Relaxed structures from a DFT study of interstitial Li in InP (F-43m)

They can include metastable forms, forms that only their symmetry keeps from distorting, and reference structures, such as a clean host or a free molecule. Many lattices were held, and may come from another functional.

A supercell with the defect (32 In, 1 Li and 32 P atoms, charge +1), relaxed in r2SCAN:
65
Lattice="0 11.8937 0 -11.8937 0 0 0 0 11.8937" pbc="T T T"
Li -8.92 -0.001 0
In -2.974 2.982 0.001
In -8.921 3.053 0.001
In -5.938 5.946 0.001
In -0.011 5.946 0.001
In -8.921 8.838 0.001
In -2.974 8.909 0.001
In -5.867 11.893 0.001
In -0.082 11.892 0.001
P -10.394 1.475 1.474
P -4.444 1.5 1.498
P -7.42 4.476 1.498
P -1.485 4.461 1.485
P -10.419 7.419 1.498
P -4.46 7.435 1.486
P -7.445 10.42 1.474
P -1.501 10.395 1.498
In -2.974 -0.001 2.985
In -5.943 2.977 2.979
In -0.01 2.982 2.984
In -8.921 5.946 2.984
In -2.975 5.946 2.98
In -5.939 8.91 2.984
In -0.005 8.915 2.979
In -8.921 -0.001 3.055
P -7.42 1.5 4.474
P -1.485 1.488 4.458
P -10.406 4.46 4.458
P -4.458 4.462 4.46
P -7.433 7.435 4.458
P -1.487 7.434 4.46
P -10.419 10.395 4.474
P -4.46 10.408 4.458
In -5.938 -0.001 5.948
In -0.011 -0.001 5.948
In -8.921 2.982 5.948
In -2.974 2.977 5.948
In -5.943 5.946 5.948
In -0.006 5.946 5.948
In -8.921 8.909 5.948
In -2.975 8.914 5.948
P -10.418 1.5 7.417
P -4.46 1.488 7.433
P -7.433 4.461 7.433
P -1.486 4.462 7.432
P -10.406 7.435 7.433
P -4.458 7.434 7.431
P -7.42 10.395 7.417
P -1.485 10.409 7.433
In -8.921 11.892 8.841
In -2.975 -0.001 8.912
In -5.939 2.982 8.912
In -0.005 2.977 8.917
In -8.921 5.946 8.912
In -2.974 5.946 8.916
In -5.943 8.915 8.917
In -0.011 8.91 8.912
P -7.444 1.475 10.418
P -1.501 1.5 10.393
P -10.419 4.476 10.393
P -4.46 4.461 10.406
P -7.42 7.419 10.393
P -1.485 7.435 10.406
P -10.394 10.42 10.418
P -4.444 10.395 10.394

A supercell with the defect (108 In, 1 Li and 108 P atoms, charge +1), relaxed in r2SCAN:
217
Lattice="0 17.8406 0 -17.8406 0 0 0 0 17.8406" pbc="T T T"
In -11.807 0 0
In -5.947 0 0
In -0.088 0 0
In -2.989 2.982 0.003
In -14.867 3.06 0
In -5.947 5.953 0
In -0.008 5.962 0.003
In -14.867 8.92 0
In -8.914 8.92 0
In -2.979 8.92 0
In -11.885 11.878 0.003
In -5.947 11.888 0
In -14.868 14.78 0
In -8.905 14.859 0.003
Li -14.87 17.838 0.002
P -16.341 1.474 1.474
P -10.386 1.501 1.5
P -4.464 1.488 1.488
P -13.366 4.481 1.5
P -7.43 4.465 1.489
P -1.485 4.458 1.482
P -16.355 7.438 1.488
P -10.402 7.438 1.489
P -4.459 7.432 1.489
P -13.379 10.403 1.488
P -7.435 10.408 1.489
P -1.492 10.403 1.489
P -16.368 13.359 1.501
P -10.41 13.383 1.482
P -4.464 13.375 1.489
P -1.508 16.339 1.501
P -13.394 16.367 1.474
P -7.43 16.353 1.488
In -2.989 0.003 2.982
In -11.887 2.98 2.979
In -5.948 2.977 2.977
In -0.011 2.984 2.985
In -2.974 5.947 2.977
In -14.87 5.962 2.982
In -8.917 5.95 2.976
In -11.891 8.919 2.977
In -5.947 8.92 2.976
In -0.004 8.921 2.977
In -14.865 11.878 2.982
In -8.921 11.894 2.976
In -2.977 11.89 2.976
In -11.884 14.856 2.985
In -5.947 14.864 2.977
In -0.007 14.86 2.98
In -8.905 17.838 2.982
In -14.868 0 3.061
P -13.367 1.501 4.481
P -7.43 1.489 4.465
P -1.485 1.482 4.458
P -16.349 4.458 4.458
P -10.404 4.463 4.463
P -4.46 4.46 4.461
P -13.378 7.437 4.465
P -7.433 7.435 4.462
P -1.487 7.433 4.461
P -16.356 10.403 4.465
P -10.407 10.408 4.461
P -4.461 10.406 4.462
P -13.386 13.382 4.458
P -7.435 13.38 4.461
P -1.49 13.377 4.464
P -16.368 16.339 4.481
P -10.41 16.359 4.458
P -4.464 16.351 4.466
In -8.917 2.976 5.95
In -2.974 2.976 5.947
In -5.946 5.949 5.949
In -0.003 5.947 5.947
In -11.891 5.95 5.95
In -8.919 8.921 5.948
In -2.975 8.92 5.949
In -11.891 11.894 5.947
In -5.948 11.892 5.949
In -8.921 14.864 5.947
In -5.947 0 5.953
In -0.009 0.002 5.963
In -14.87 2.982 5.963
In -14.867 8.92 5.953
In -0.003 11.89 5.95
In -14.865 14.858 5.963
In -2.977 14.865 5.95
In -11.885 17.838 5.962
P -16.355 1.488 7.437
P -10.402 1.489 7.437
P -4.459 1.488 7.433
P -13.378 4.466 7.437
P -7.432 4.462 7.434
P -1.487 4.461 7.433
P -16.356 7.433 7.433
P -10.405 7.435 7.434
P -4.461 7.434 7.434
P -13.379 10.408 7.433
P -7.433 10.407 7.434
P -1.489 10.406 7.435
P -16.356 13.375 7.438
P -10.407 13.38 7.433
P -4.461 13.378 7.435
P -13.379 16.353 7.437
P -7.435 16.352 7.433
P -1.492 16.351 7.438
In -14.867 0 8.921
In -8.915 0 8.92
In -2.979 0 8.921
In -11.89 2.977 8.919
In -5.947 2.976 8.92
In -0.003 2.977 8.921
In -8.918 5.949 8.921
In -2.975 5.949 8.919
In -14.867 5.953 8.92
In -11.891 8.92 8.92
In -5.947 8.921 8.92
In -0.002 8.92 8.92
In -14.867 11.888 8.921
In -8.919 11.892 8.919
In -2.975 11.892 8.921
In -11.891 14.864 8.921
In -5.947 14.865 8.92
In -0.004 14.864 8.92
P -13.379 1.488 10.403
P -7.434 1.489 10.408
P -1.492 1.489 10.403
P -16.356 4.465 10.403
P -10.406 4.461 10.407
P -4.461 4.462 10.406
P -13.378 7.433 10.408
P -7.433 7.434 10.406
P -1.489 7.435 10.406
P -16.356 10.408 10.408
P -10.405 10.406 10.406
P -4.461 10.407 10.406
P -13.378 13.375 10.403
P -7.433 13.379 10.406
P -1.487 13.379 10.408
P -16.355 16.353 10.403
P -10.402 16.352 10.403
P -4.459 16.351 10.408
In -11.885 0.003 11.878
In -5.947 0 11.888
In -14.864 2.982 11.878
In -8.92 2.977 11.893
In -2.976 2.976 11.891
In -11.889 5.947 11.893
In -5.947 5.949 11.892
In -0.002 5.95 11.891
In -14.867 8.92 11.888
In -8.918 8.92 11.892
In -2.975 8.921 11.892
In -11.891 11.891 11.89
In -5.946 11.892 11.892
In -0.003 11.893 11.894
In -14.87 14.859 11.878
In -8.917 14.865 11.89
In -2.974 14.863 11.894
In -0.008 17.838 11.879
P -16.367 1.501 13.359
P -10.409 1.483 13.382
P -4.464 1.489 13.375
P -13.384 4.459 13.382
P -7.434 4.461 13.379
P -1.489 4.463 13.378
P -16.356 7.437 13.375
P -10.406 7.434 13.38
P -4.461 7.435 13.378
P -13.378 10.403 13.375
P -7.432 10.406 13.378
P -1.487 10.407 13.38
P -16.349 13.383 13.383
P -10.404 13.378 13.377
P -4.46 13.379 13.38
P -13.366 16.34 13.359
P -7.43 16.352 13.375
P -1.485 16.358 13.383
In -14.867 0 14.781
In -8.905 0.003 14.858
In -11.883 2.984 14.856
In -5.946 2.977 14.864
In -0.006 2.98 14.861
In -8.92 5.947 14.864
In -2.976 5.95 14.865
In -14.864 5.962 14.858
In -11.89 8.921 14.864
In -5.947 8.92 14.865
In -0.003 8.919 14.864
In -14.87 11.878 14.858
In -8.917 11.891 14.864
In -2.974 11.893 14.864
In -11.887 14.861 14.861
In -5.948 14.864 14.864
In -0.012 14.856 14.856
In -2.989 17.838 14.859
P -1.508 1.501 16.34
P -16.367 4.481 16.34
P -13.367 13.36 16.34
P -10.386 16.341 16.34
P -13.393 1.474 16.367
P -7.429 1.488 16.352
P -10.409 4.458 16.358
P -4.464 4.465 16.352
P -13.379 7.438 16.352
P -7.434 7.433 16.352
P -1.492 7.437 16.352
P -16.355 10.403 16.353
P -10.402 10.403 16.351
P -4.459 10.408 16.352
P -7.43 13.375 16.352
P -1.485 13.382 16.359
P -16.341 16.367 16.367
P -4.464 16.353 16.353
In -8.905 2.982 17.837
In -11.885 5.962 17.837
In -0.009 11.878 17.838
In -2.989 14.858 17.838

A supercell with the defect (32 In, 1 Li and 32 P atoms, charge +1), relaxed in HSE06 with r2SCAN's correction to the forces for the k-mesh:
65
Lattice="0 11.8446 0 -11.8446 0 0 0 0 11.8446" pbc="T T T"
Li -8.883 -0.001 0
In -5.845 -0.001 0.001
In -8.885 3.038 0.001
In -2.962 2.969 0.001
In -5.914 5.921 0.001
In -0.01 5.921 0.001
In -8.884 8.804 0.001
In -2.962 8.874 0.001
In -0.079 11.843 0
P -10.352 1.47 1.468
P -4.427 1.493 1.492
P -1.479 4.442 1.479
P -7.39 4.456 1.491
P -10.375 7.389 1.492
P -4.441 7.404 1.479
P -7.413 10.376 1.469
P -1.494 10.353 1.492
In -8.884 -0.001 3.04
In -2.962 -0.001 2.971
In -5.919 2.965 2.966
In -0.011 2.971 2.972
In -8.884 5.921 2.971
In -2.962 5.921 2.967
In -5.912 8.872 2.973
In -0.005 8.879 2.966
P -1.479 1.481 4.44
P -10.362 4.442 4.44
P -4.44 4.443 4.442
P -7.403 7.404 4.44
P -1.48 7.403 4.442
P -4.441 10.366 4.44
P -7.39 1.493 4.455
P -10.375 10.353 4.455
In -5.914 -0.001 5.923
In -0.01 -0.001 5.923
In -8.884 2.969 5.923
In -2.962 2.965 5.923
In -5.919 5.922 5.923
In -0.006 5.921 5.923
In -8.884 8.874 5.923
In -2.962 8.878 5.923
P -10.375 1.493 7.388
P -4.442 1.481 7.403
P -7.403 4.442 7.403
P -1.481 4.443 7.401
P -10.363 7.404 7.402
P -4.44 7.403 7.401
P -7.39 10.353 7.388
P -1.479 10.366 7.402
In -8.884 -0.001 8.806
In -2.962 -0.001 8.875
In -5.912 2.971 8.874
In -0.005 2.964 8.88
In -8.885 5.922 8.875
In -2.962 5.922 8.88
In -5.919 8.878 8.88
In -0.012 8.872 8.873
P -7.413 1.47 10.374
P -1.494 1.493 10.351
P -4.441 4.442 10.364
P -10.375 4.457 10.351
P -7.39 7.389 10.351
P -1.479 7.405 10.364
P -10.352 10.375 10.374
P -4.427 10.353 10.351

A supercell with the defect (32 In, 1 Li and 32 P atoms, charge +1), relaxed in PBEsol with r2SCAN's correction to the forces for the k-mesh:
65
Lattice="0 11.8636 0 -11.8636 0 0 0 0 11.8636" pbc="T T T"
In -5.855 -0.001 0.001
In -8.899 3.043 0.001
In -2.966 2.974 0
In -5.923 5.931 0
In -0.011 5.931 0.001
In -8.898 8.817 0.001
In -2.967 8.887 0.001
Li -8.901 11.86 0.003
In -0.08 11.861 0
P -10.37 1.473 1.471
P -4.432 1.497 1.494
P -1.482 4.45 1.482
P -7.401 4.465 1.494
P -10.393 7.4 1.495
P -4.448 7.416 1.482
P -7.424 10.392 1.472
P -1.497 10.368 1.495
In -8.899 -0.001 3.046
In -2.967 -0.001 2.977
In -5.928 2.97 2.97
In -0.011 2.975 2.977
In -8.899 5.931 2.976
In -2.967 5.931 2.973
In -5.923 8.887 2.977
In -0.006 8.892 2.972
P -1.482 1.483 4.448
P -10.379 4.449 4.448
P -4.447 4.451 4.45
P -7.415 7.416 4.447
P -1.483 7.414 4.449
P -4.448 10.382 4.448
P -7.4 1.497 4.462
P -10.393 10.368 4.463
In -5.923 0 5.932
In -8.898 2.974 5.932
In -2.967 2.969 5.933
In -5.929 5.931 5.933
In -0.006 5.93 5.933
In -8.899 8.887 5.933
In -2.967 8.892 5.933
In -0.011 11.862 5.933
P -10.392 1.496 7.398
P -4.448 1.483 7.414
P -7.415 4.45 7.414
P -1.483 4.45 7.413
P -10.38 7.415 7.414
P -4.447 7.414 7.413
P -7.401 10.369 7.398
P -1.482 10.382 7.414
In -8.898 11.862 8.821
In -2.967 0 8.889
In -5.923 2.975 8.889
In -0.003 2.969 8.894
In -8.898 5.932 8.89
In -2.967 5.931 8.894
In -5.928 8.894 8.894
In -0.011 8.886 8.888
P -7.424 1.474 10.39
P -1.496 1.497 10.366
P -4.448 4.449 10.38
P -10.392 4.465 10.367
P -7.4 7.401 10.366
P -1.482 7.416 10.38
P -10.369 10.391 10.389
P -4.432 10.369 10.367
